Ta2NbMoP4 (Pmm2)

This crystal was built from Ta2WMoP4 (Pmm2; itself made from MoP by substitution) by replacing W by Nb.

Structure relaxed by r2SCAN in the program VASP. Relaxed separately: the machine-learned potential PET-OMAD-S.

Computing times, on virtual CPUs of a shared Intel Xeon server
Method | k-points | One run
r2SCAN (VASP) | 12×6×7 | 3 min on 4 CPUs
PET-OMAD-S | n/a | under 1 s on 1 CPU
One run is the wall time to compute the 8-atom cell from scratch, at fixed geometry with those k-points, plus any analysis of its bands, orbitals and charges, which differs between methods.

The formation energy's elemental references include orthorhombic P. The density of states is a broadened average over interpolated bands, and can be 20% or more from the value at the Fermi level itself.

The crystal is orthorhombic (Pmm2). Its primitive cell in fractional coordinates:
a, b, c = 3.302, 6.557, 5.721 Å; α, β, γ = 90°, 90°, 90°
P 0.5 0.2452 0.8361
P 0.5 0.7548 0.8361
P 0 0.2479 0.3307
P 0 0.7521 0.3307
Mo 0 0 0.0002
Ta 0 0.5 0.0003
Ta 0.5 0.5 0.4994
Nb 0.5 0 0.4999

Property | Method and value
Formation energy (eV/atom) | r2SCAN gives −0.943, PET-OMAD-S gives −0.967
Volume per atom (Å³) | r2SCAN gives 15.48, PET-OMAD-S gives 15.10
Bulk modulus (GPa) | PET-OMAD-S gives 197
Density of states at E_F (states/eV per atom) | r2SCAN gives 0.31

It has no band gap in r2SCAN, and the states at the Fermi level are mainly Ta d and Mo d.

At 0 K, PET-OMAD-S finds no imaginary vibration in a supercell of 16 atoms.